Relaxed structures: Hf3ZrC3N

In Hf3ZrC3N, one N atom in 6 (next to 3 Hf and 3 Zr) was replaced by O, P or S. All runs used one cell of 48 atoms, in which the atoms and the lattice relaxed.

Hf3ZrC3N (Cm), relaxed in r2SCAN:
{"group": "Cm", "cell": {"a": 5.679, "b": 3.278, "c": 21.458, "beta": 95.07}, "sites": [["C", "2a", 0.1256, 0, 0.3767], ["C", "2a", 0.1267, 0.5, 0.8798], ["C", "2a", 0.2497, 0, 0.7491], ["C", "2a", 0.2499, 0.5, 0.2498], ["C", "2a", 0.3742, 0, 0.1227], ["C", "2a", 0.3742, 0.5, 0.6229], ["Hf", "2a", 0.0626, 0.5, 0.6879], ["Hf", "2a", 0.0628, 0, 0.1884], ["Hf", "2a", 0.1883, 0.5, 0.0651], ["Hf", "2a", 0.3116, 0.5, 0.4347], ["Hf", "2a", 0.3125, 0, 0.937], ["Hf", "2a", 0.4371, 0, 0.3112], ["N", "2a", 0.0004, 0, 0.0012], ["N", "2a", 0.4993, 0, 0.4978], ["Zr", "2a", 0.1877, 0, 0.5635], ["Zr", "2a", 0.4374, 0.5, 0.8121]]}

Hf3ZrC3N (started in Cm), relaxed in PBEsol (doubtful: it relaxed to a cell whose proportions differ from the given one's by over 8%):
{"group": "R3m", "cell": {"a": 3.255, "c": 63.647}, "sites": [["C", "3a", 0, 0, 0.1256], ["C", "3a", 0, 0, 0.2501], ["C", "3a", 0, 0, 0.3736], ["C", "3a", 0, 0, 0.6256], ["C", "3a", 0, 0, 0.7503], ["C", "3a", 0, 0, 0.8745], ["Hf", "3a", 0, 0, 0.1883], ["Hf", "3a", 0, 0, 0.3118], ["Hf", "3a", 0, 0, 0.4374], ["Hf", "3a", 0, 0, 0.5628], ["Hf", "3a", 0, 0, 0.6876], ["Hf", "3a", 0, 0, 0.9373], ["N", "3a", 0, 0, 0.5006], ["N", "3a", 0, 0, 0.9997], ["Zr", "3a", 0, 0, 0.0626], ["Zr", "3a", 0, 0, 0.8123]]}

Hf3ZrC3N (Cm), relaxed in HSE06:
{"group": "Cm", "cell": {"a": 5.672, "b": 3.274, "c": 21.424, "beta": 95.08}, "sites": [["C", "2a", 0.1257, 0, 0.3771], ["C", "2a", 0.1265, 0.5, 0.8792], ["C", "2a", 0.2498, 0, 0.7494], ["C", "2a", 0.2499, 0.5, 0.2499], ["C", "2a", 0.3741, 0.5, 0.6226], ["C", "2a", 0.3741, 0, 0.1226], ["Hf", "2a", 0.0626, 0.5, 0.688], ["Hf", "2a", 0.0628, 0, 0.1885], ["Hf", "2a", 0.1882, 0.5, 0.0649], ["Hf", "2a", 0.3117, 0.5, 0.4351], ["Hf", "2a", 0.3123, 0, 0.9365], ["Hf", "2a", 0.4371, 0, 0.3114], ["N", "2a", 0.0003, 0, 0.0009], ["N", "2a", 0.4995, 0, 0.4985], ["Zr", "2a", 0.1878, 0, 0.5638], ["Zr", "2a", 0.4373, 0.5, 0.8118]]}

O substituting for N (next to 3 Hf and 3 Zr) in Hf3ZrC3N (Cm), 1 in 6, relaxed in r2SCAN:
48
Lattice="-0.0001 -5.681 0.0001 -4.9198 2.8405 -0.0003 1.6391 -0.9463 -21.3799" pbc="T T T"
N -0.001 -3.787 -21.355
N -1.641 -0.946 -21.355
N -3.281 1.894 -21.356
Hf -1.641 -2.839 -19.984
Hf -3.281 0 -19.984
Hf -0.001 0 -19.984
C -3.281 -1.893 -18.759
C -0.001 -1.893 -18.758
C -1.641 0.947 -18.757
Hf -0.002 -3.788 -17.351
Hf -1.641 -0.945 -17.351
Hf -3.28 1.894 -17.351
C -1.641 -2.838 -16.042
C -3.282 -0.001 -16.042
C 0.001 -0.001 -16.042
Hf -3.28 -1.893 -14.745
Hf -0.001 -1.893 -14.745
Hf -1.64 0.947 -14.724
C -0.003 -3.788 -13.317
C -1.641 -0.944 -13.318
C -3.278 1.893 -13.317
Hf -1.64 -2.791 -12.118
Hf -3.323 -0.025 -12.118
Hf 0.043 -0.025 -12.118
N -3.28 -1.893 -10.739
N -0.001 -1.894 -10.739
O -1.64 0.947 -10.741
Zr 0.04 -3.764 -9.302
Zr -1.64 -0.993 -9.302
Zr -3.32 1.917 -9.302
C -1.64 -2.839 -8.067
C -3.281 0 -8.067
C 0.001 0 -8.067
Hf -3.28 -1.894 -6.657
Hf 0 -1.894 -6.657
Hf -1.64 0.947 -6.675
C 0.001 -3.787 -5.36
C -1.64 -0.948 -5.36
C -3.281 1.895 -5.36
Zr -1.64 -2.841 -4.019
Zr -3.279 0 -4.019
Zr -0.001 0 -4.019
C -3.28 -1.894 -2.566
C 0 -1.894 -2.566
C -1.64 0.947 -2.568
Hf 0 -3.787 -1.348
Hf -1.64 -0.947 -1.349
Hf -3.28 1.894 -1.348

O substituting for N (next to 3 Hf and 3 Zr) in Hf3ZrC3N (Cm), 1 in 6, relaxed in PBEsol (doubtful: it relaxed to a cell whose proportions differ from the given one's by over 8%):
48
Lattice="0.0002 -5.6417 -0.0001 -4.8862 2.821 0.0003 1.6297 -0.9409 -21.2195" pbc="T T T"
N 0.001 -3.762 -21.198
N -1.627 -0.941 -21.198
N -3.256 1.88 -21.197
Hf -1.628 -2.82 -19.843
Hf -3.258 0 -19.843
Hf 0.001 0 -19.843
C -3.257 -1.881 -18.61
C 0.001 -1.881 -18.61
C -1.628 0.94 -18.609
Hf 0 -3.762 -17.225
Hf -1.628 -0.94 -17.225
Hf -3.256 1.88 -17.224
C -1.628 -2.819 -15.921
C -3.258 -0.001 -15.92
C 0.002 -0.001 -15.921
Hf -3.256 -1.881 -14.626
Hf 0.001 -1.881 -14.627
Hf -1.628 0.94 -14.609
C -0.001 -3.763 -13.224
C -1.628 -0.938 -13.224
C -3.255 1.879 -13.224
Hf -1.627 -2.776 -12.015
Hf -3.296 -0.024 -12.015
Hf 0.041 -0.024 -12.015
N -3.257 -1.88 -10.652
N 0 -1.881 -10.652
O -1.628 0.94 -10.655
Zr 0.037 -3.739 -9.242
Zr -1.629 -0.983 -9.242
Zr -3.295 1.903 -9.242
C -1.628 -2.82 -8
C -3.258 -0.001 -8
C 0.001 -0.001 -8
Hf -3.257 -1.88 -6.612
Hf 0 -1.881 -6.612
Hf -1.629 0.94 -6.628
C 0.002 -3.761 -5.319
C -1.628 -0.942 -5.319
C -3.259 1.881 -5.319
Zr -1.628 -2.822 -3.985
Zr -3.256 0 -3.985
Zr 0 0 -3.985
C -3.257 -1.881 -2.56
C 0 -1.881 -2.56
C -1.628 0.94 -2.561
Hf 0.001 -3.761 -1.333
Hf -1.628 -0.941 -1.333
Hf -3.257 1.881 -1.332

O substituting for N (next to 3 Hf and 3 Zr) in Hf3ZrC3N (Cm), 1 in 6, relaxed in HSE06:
48
Lattice="-0.0003 -5.6748 0.0002 -4.9141 2.8372 -0.0003 1.637 -0.9451 -21.3441" pbc="T T T"
N -0.001 -3.783 -21.327
N -1.639 -0.945 -21.327
N -3.277 1.892 -21.327
Hf -1.639 -2.836 -19.955
Hf -3.278 0 -19.955
Hf -0.001 0 -19.955
C -3.277 -1.891 -18.73
C -0.001 -1.891 -18.73
C -1.639 0.946 -18.729
Hf -0.002 -3.783 -17.32
Hf -1.639 -0.944 -17.32
Hf -3.276 1.892 -17.321
C -1.639 -2.835 -16.013
C -3.278 0 -16.013
C 0.001 0 -16.013
Hf -3.277 -1.891 -14.716
Hf -0.001 -1.891 -14.716
Hf -1.639 0.946 -14.697
C -0.003 -3.784 -13.287
C -1.639 -0.943 -13.288
C -3.275 1.891 -13.287
Hf -1.639 -2.79 -12.09
Hf -3.318 -0.024 -12.09
Hf 0.04 -0.023 -12.09
N -3.277 -1.891 -10.706
N -0.001 -1.891 -10.706
O -1.639 0.946 -10.711
Zr 0.04 -3.76 -9.28
Zr -1.639 -0.992 -9.281
Zr -3.317 1.915 -9.281
C -1.639 -2.837 -8.06
C -3.277 0 -8.06
C 0 0 -8.06
Hf -1.638 0.946 -6.661
Hf -3.276 -1.892 -6.644
Hf 0 -1.892 -6.644
C 0.001 -3.783 -5.346
C -1.638 -0.947 -5.346
C -3.278 1.892 -5.346
Zr -1.638 -2.838 -4.018
Zr -3.275 0 -4.018
Zr -0.001 0 -4.018
C -3.276 -1.892 -2.575
C 0 -1.891 -2.575
C -1.638 0.946 -2.576
Hf 0 -3.783 -1.356
Hf -1.638 -0.946 -1.357
Hf -3.277 1.892 -1.357

P substituting for N (next to 3 Hf and 3 Zr) in Hf3ZrC3N (Cm), 1 in 6, relaxed in r2SCAN:
48
Lattice="0.0002 -5.7139 -0.0002 -4.9488 2.8572 0.0004 1.6509 -0.9531 -21.5391" pbc="T T T"
N 0.001 -3.81 -21.514
N -1.648 -0.953 -21.514
N -3.298 1.904 -21.513
Hf -1.648 -2.857 -20.151
Hf -3.299 -0.001 -20.15
Hf 0.001 -0.001 -20.151
C -3.298 -1.905 -18.925
C 0.001 -1.905 -18.925
C -1.649 0.952 -18.923
Hf 0 -3.811 -17.522
Hf -1.649 -0.951 -17.522
Hf -3.297 1.904 -17.522
C -1.649 -2.857 -16.216
C -3.299 -0.001 -16.216
C 0.002 -0.001 -16.216
Hf -3.298 -1.905 -14.913
Hf 0.001 -1.905 -14.913
Hf -1.649 0.952 -14.894
C -0.015 -3.819 -13.513
C -1.648 -0.934 -13.513
C -3.282 1.895 -13.512
Hf -1.648 -2.755 -12.272
Hf -3.387 -0.052 -12.271
Hf 0.09 -0.052 -12.272
N -3.298 -1.905 -10.831
N 0.001 -1.905 -10.831
P -1.649 0.952 -10.804
Zr 0.078 -3.764 -9.303
Zr -1.65 -1.043 -9.303
Zr -3.378 1.95 -9.303
C -1.649 -2.877 -8.034
C -3.282 0.01 -8.033
C -0.017 0.01 -8.034
Hf -1.649 0.952 -6.658
Hf -3.299 -1.905 -6.646
Hf 0 -1.905 -6.646
C 0.001 -3.809 -5.345
C -1.649 -0.953 -5.345
C -3.3 1.905 -5.345
Zr -1.649 -2.858 -4.006
Zr -3.298 0 -4.006
Zr 0 0 -4.006
C -3.299 -1.905 -2.559
C 0 -1.905 -2.559
C -1.649 0.952 -2.56
Hf 0.001 -3.81 -1.344
Hf -1.649 -0.953 -1.344
Hf -3.299 1.904 -1.344

P substituting for N (next to 3 Hf and 3 Zr) in Hf3ZrC3N (Cm), 1 in 6, relaxed in PBEsol (doubtful: it relaxed to a cell whose proportions differ from the given one's by over 8%):
48
Lattice="0.0001 -5.6731 0.0001 -4.9132 2.8366 -0.0002 1.637 -0.9451 -21.3755" pbc="T T T"
N -0.001 -3.782 -21.354
N -1.638 -0.945 -21.354
N -3.276 1.892 -21.354
Hf -1.639 -2.836 -20.007
Hf -3.277 0 -20.007
Hf -0.001 0.001 -20.007
C -3.276 -1.891 -18.775
C -0.001 -1.891 -18.775
C -1.639 0.946 -18.773
Hf -0.002 -3.782 -17.394
Hf -1.638 -0.944 -17.395
Hf -3.275 1.891 -17.395
C -1.638 -2.836 -16.093
C -3.276 0 -16.093
C 0 0 -16.092
Hf -3.276 -1.891 -14.795
Hf 0 -1.891 -14.795
Hf -1.638 0.946 -14.781
C -0.019 -3.793 -13.414
C -1.638 -0.923 -13.414
C -3.257 1.88 -13.414
Hf -1.638 -2.734 -12.172
Hf -3.365 -0.052 -12.172
Hf 0.089 -0.051 -12.172
N -3.276 -1.891 -10.74
N 0 -1.891 -10.74
P -1.638 0.946 -10.718
Zr 0.08 -3.735 -9.238
Zr -1.639 -1.039 -9.238
Zr -3.357 1.938 -9.239
C -1.638 -2.859 -7.968
C -3.257 0.012 -7.968
C -0.02 0.011 -7.968
Hf -3.276 -1.891 -6.599
Hf 0 -1.891 -6.599
Hf -1.638 0.946 -6.608
C 0 -3.782 -5.303
C -1.638 -0.946 -5.303
C -3.276 1.892 -5.303
Zr -1.638 -2.837 -3.971
Zr -3.275 0 -3.971
Zr -0.001 0 -3.97
C -3.276 -1.891 -2.552
C 0 -1.891 -2.552
C -1.637 0.945 -2.554
Hf 0 -3.782 -1.327
Hf -1.638 -0.946 -1.328
Hf -3.275 1.891 -1.328

P substituting for N (next to 3 Hf and 3 Zr) in Hf3ZrC3N (Cm), 1 in 6, relaxed in HSE06:
48
Lattice="0.0004 -5.7075 -0.0004 -4.9435 2.8541 0.0008 1.6503 -0.9528 -21.5031" pbc="T T T"
N 0.003 -3.807 -21.485
N -1.645 -0.952 -21.485
N -3.293 1.901 -21.484
Hf -1.645 -2.854 -20.121
Hf -3.294 -0.001 -20.121
Hf 0.002 -0.001 -20.121
C -3.293 -1.904 -18.896
C 0.002 -1.904 -18.897
C -1.646 0.95 -18.895
Hf 0.001 -3.807 -17.492
Hf -1.646 -0.951 -17.491
Hf -3.293 1.901 -17.491
C -1.646 -2.854 -16.187
C -3.295 -0.001 -16.186
C 0.003 -0.001 -16.187
Hf -3.294 -1.903 -14.883
Hf 0.002 -1.903 -14.883
Hf -1.646 0.95 -14.866
C -0.014 -3.816 -13.481
C -1.646 -0.933 -13.481
C -3.278 1.892 -13.48
Hf -1.646 -2.753 -12.243
Hf -3.382 -0.051 -12.242
Hf 0.09 -0.052 -12.243
N -3.294 -1.903 -10.796
N 0.001 -1.903 -10.796
P -1.647 0.951 -10.772
Zr 0.08 -3.759 -9.282
Zr -1.647 -1.043 -9.282
Zr -3.375 1.948 -9.282
C -1.647 -2.874 -8.027
C -3.278 0.01 -8.027
C -0.016 0.009 -8.027
Hf -3.295 -1.903 -6.633
Hf 0.001 -1.903 -6.634
Hf -1.647 0.951 -6.646
C 0.002 -3.805 -5.332
C -1.647 -0.952 -5.331
C -3.296 1.903 -5.331
Zr -1.647 -2.855 -4.005
Zr -3.294 0 -4.005
Zr 0 0 -4.005
C -3.295 -1.903 -2.568
C 0.001 -1.903 -2.568
C -1.647 0.951 -2.569
Hf 0.001 -3.805 -1.353
Hf -1.647 -0.952 -1.352
Hf -3.295 1.902 -1.352

S substituting for N (next to 3 Hf and 3 Zr) in Hf3ZrC3N (Cm), 1 in 6, relaxed in r2SCAN:
48
Lattice="0.0001 -5.7119 0.0001 -4.9467 2.856 -0.0001 1.6485 -0.9518 -21.5328" pbc="T T T"
N 0 -3.808 -21.508
N -1.649 -0.952 -21.508
N -3.298 1.904 -21.508
Hf -1.65 -2.855 -20.14
Hf -3.299 0 -20.14
Hf 0 0 -20.141
C -3.298 -1.904 -18.92
C 0 -1.904 -18.92
C -1.649 0.952 -18.917
Hf -0.003 -3.809 -17.512
Hf -1.649 -0.949 -17.512
Hf -3.296 1.903 -17.512
C -1.649 -2.852 -16.21
C -3.302 -0.002 -16.21
C 0.003 -0.002 -16.21
Hf -3.298 -1.904 -14.918
Hf 0 -1.904 -14.918
Hf -1.649 0.952 -14.884
C -0.022 -3.821 -13.495
C -1.649 -0.926 -13.495
C -3.276 1.891 -13.495
Hf -1.648 -2.731 -12.288
Hf -3.406 -0.063 -12.288
Hf 0.109 -0.063 -12.287
N -3.298 -1.904 -10.83
N 0 -1.904 -10.83
S -1.649 0.952 -10.805
Zr 0.101 -3.749 -9.281
Zr -1.65 -1.069 -9.281
Zr -3.4 1.963 -9.281
C -1.649 -2.88 -8.042
C -3.277 0.012 -8.042
C -0.021 0.012 -8.042
Hf -1.649 0.952 -6.667
Hf -3.298 -1.904 -6.637
Hf 0 -1.904 -6.637
C 0.004 -3.805 -5.344
C -1.649 -0.957 -5.344
C -3.302 1.907 -5.344
Zr -1.649 -2.858 -4.011
Zr -3.296 0.001 -4.011
Zr -0.002 0.001 -4.011
C -3.298 -1.904 -2.557
C 0 -1.904 -2.557
C -1.649 0.952 -2.56
Hf 0.001 -3.808 -1.347
Hf -1.649 -0.953 -1.347
Hf -3.298 1.904 -1.346

S substituting for N (next to 3 Hf and 3 Zr) in Hf3ZrC3N (Cm), 1 in 6, relaxed in PBEsol (doubtful: it relaxed to a cell whose proportions differ from the given one's by over 8%):
48
Lattice="0.0004 -5.6713 -0.0001 -4.9121 2.836 0.0003 1.6383 -0.9459 -21.3654" pbc="T T T"
N 0.001 -3.782 -21.344
N -1.636 -0.945 -21.344
N -3.274 1.89 -21.344
Hf -1.637 -2.835 -19.992
Hf -3.275 0 -19.992
Hf 0.001 0 -19.993
C -3.274 -1.89 -18.766
C 0.001 -1.891 -18.766
C -1.637 0.945 -18.763
Hf -0.001 -3.782 -17.38
Hf -1.637 -0.943 -17.38
Hf -3.273 1.89 -17.38
C -1.636 -2.832 -16.082
C -3.277 -0.002 -16.082
C 0.004 -0.002 -16.082
Hf -3.273 -1.891 -14.794
Hf 0.001 -1.891 -14.794
Hf -1.636 0.945 -14.767
C -0.023 -3.795 -13.394
C -1.637 -0.918 -13.394
C -3.25 1.876 -13.394
Hf -1.635 -2.716 -12.182
Hf -3.377 -0.061 -12.182
Hf 0.106 -0.061 -12.181
N -3.274 -1.891 -10.736
N 0.001 -1.89 -10.736
S -1.637 0.945 -10.716
Zr 0.099 -3.723 -9.218
Zr -1.638 -1.059 -9.218
Zr -3.374 1.948 -9.218
C -1.637 -2.861 -7.974
C -3.252 0.013 -7.974
C -0.022 0.013 -7.974
Hf -3.274 -1.89 -6.591
Hf 0 -1.89 -6.591
Hf -1.637 0.945 -6.614
C 0.004 -3.779 -5.302
C -1.637 -0.949 -5.302
C -3.278 1.893 -5.302
Zr -1.637 -2.837 -3.976
Zr -3.273 0.001 -3.975
Zr -0.001 0 -3.976
C -3.274 -1.89 -2.551
C 0 -1.891 -2.551
C -1.637 0.945 -2.553
Hf 0.002 -3.781 -1.331
Hf -1.637 -0.946 -1.331
Hf -3.275 1.891 -1.33

S substituting for N (next to 3 Hf and 3 Zr) in Hf3ZrC3N (Cm), 1 in 6, relaxed in HSE06:
48
Lattice="-0.0002 -5.7054 0.0001 -4.9407 2.8525 -0.0002 1.6461 -0.9504 -21.4941" pbc="T T T"
N -0.001 -3.803 -21.476
N -1.648 -0.95 -21.477
N -3.294 1.902 -21.477
Hf -1.648 -2.851 -20.108
Hf -3.295 0 -20.108
Hf 0 0 -20.108
C -3.295 -1.901 -18.889
C -0.001 -1.901 -18.889
C -1.648 0.951 -18.887
Hf -0.003 -3.804 -17.479
Hf -1.648 -0.948 -17.479
Hf -3.292 1.901 -17.479
C -1.648 -2.848 -16.177
C -3.298 -0.002 -16.178
C 0.003 -0.002 -16.177
Hf -3.294 -1.902 -14.885
Hf -0.001 -1.902 -14.885
Hf -1.647 0.951 -14.854
C -0.023 -3.816 -13.46
C -1.647 -0.925 -13.461
C -3.272 1.889 -13.461
Hf -1.647 -2.731 -12.257
Hf -3.4 -0.061 -12.257
Hf 0.105 -0.061 -12.256
N -3.294 -1.901 -10.793
N -0.001 -1.902 -10.793
S -1.647 0.951 -10.772
Zr 0.1 -3.745 -9.26
Zr -1.648 -1.067 -9.26
Zr -3.395 1.96 -9.26
C -1.647 -2.876 -8.036
C -3.274 0.012 -8.036
C -0.021 0.012 -8.036
Hf -1.647 0.951 -6.654
Hf -3.294 -1.902 -6.626
Hf 0 -1.902 -6.626
C 0.004 -3.801 -5.33
C -1.647 -0.956 -5.33
C -3.298 1.904 -5.331
Zr -1.647 -2.855 -4.011
Zr -3.292 0.001 -4.011
Zr -0.002 0.001 -4.011
C -3.294 -1.902 -2.566
C 0 -1.902 -2.566
C -1.647 0.951 -2.569
Hf 0.001 -3.803 -1.355
Hf -1.647 -0.952 -1.355
Hf -3.295 1.902 -1.355
